Tetragonal Y4Sb3Bi from first principles

Y4Sb3Bi was modelled from La4Sb3Bi (I4/mmm) by replacing La by Y.

How was it computed?
VASP relaxed the cell in r2SCAN, with PBE PAW potentials (Y_sv, Sb, Bi_d), a 450 eV cutoff, Gaussian smearing of 0.1 eV. A copy was also relaxed with PBEsol (VASP) and the machine-learned potential MACE-MPA-0.

Computing times, on virtual CPUs of a shared Intel Xeon server
Method | k-points | One run
r2SCAN (VASP) | 8×8×8 | not given
r2SCAN (GPAW) | 8×8×8 | 9.7 min on 8 CPUs
PBEsol (VASP) | 8×8×8 | not given
MGGAC (VASP) | 8×8×8 | not given
HSE06 (VASP) | 6×6×6 | not given
MACE-MPA-0 | n/a | under 1 s on 1 CPU
One run is the wall time to compute the 8-atom cell from scratch, at fixed geometry with those k-points, plus any analysis of its bands, orbitals and charges, which differs between methods. HSE06 (VASP) takes its exact exchange from every second k-point along each axis.

The density of states is a broadened average over interpolated bands, and can be 20% or more from the value at the Fermi level itself. The k-mesh alone can make changes of about 3% in the density of states, so its trend here is hardly resolved. A review of the runs doubts the density of states, as the average over energy may be far from the value at the Fermi level itself, and can even change the other way.

Where are the atoms?
The crystal is tetragonal (I4/mmm). Its primitive cell in POSCAR format:
Y4Sb3Bi
1.0
-3.1193 3.1193 6.2385
3.1193 -3.1193 6.2385
3.1193 3.1193 -6.2385
Sb Y Bi
3 4 1
Direct
0.5 0.5 0
0.75 0.25 0.5
0.25 0.75 0.5
0.5 0 0.5
0 0.5 0.5
0.2524 0.2524 0
0.7476 0.7476 0
0 0 0

What does the calculation predict?
Property | r2SCAN | PBEsol | MACE-MPA-0
Formation energy (eV/atom) | −1.343 | −1.136 | −1.102
Volume per atom (Å³) | 30.35 | 29.07 | 30.54
Bulk modulus (GPa) | n/a | n/a | 57
Density of states within 0.4 eV of E_F (states/eV per atom) | 0.12 | 0.17 | n/a

It has no band gap in r2SCAN, and the states at the Fermi level are mainly Y d and Sb p. It has none in HSE06 either.

What is known of its stability?
At 0 K, MACE-MPA-0 finds no imaginary vibration in a supercell of 64 atoms.